Relaxed structures: Ni3Ag3Sn2

In Ni3Ag3Sn2, every Sn atom was replaced by In or Bi. Each began in the structure of Ni3Ag3Sn2, and the atoms and the lattice relaxed within its symmetry.

Ni3Ag3Bi2 (Pm), held on the lattice of Ni3Ag3Sn2, relaxed in PBEsol (VASP):
{"group": "Pm", "cell": {"a": 5.224, "b": 4.333, "c": 5.447, "beta": 93.11}, "sites": [["Ag", "1a", 0.1085, 0, 0.7067], ["Ag", "1b", 0.2694, 0.5, 0.9737], ["Ag", "1b", 0.8958, 0.5, 0.3057], ["Bi", "1a", 0.6657, 0, 0.0124], ["Bi", "1b", 0.3975, 0.5, 0.4875], ["Ni", "1a", 0.1963, 0, 0.2339], ["Ni", "1a", 0.6641, 0, 0.4975], ["Ni", "1b", 0.8027, 0.5, 0.7827]]}
